Relaxed structures: Cr

In pure Cr, every Cr atom was replaced by Mn, Fe, Ni or Nb. Each began in the structure of Cr, and the atoms and the lattice relaxed within its symmetry.

Cr (Im-3m), relaxed in optB88-vdW (SIESTA) (doubtful):
{"group": "Im-3m", "cell": {"a": 2.843}, "sites": [["Cr", "2a", 0, 0, 0]]}
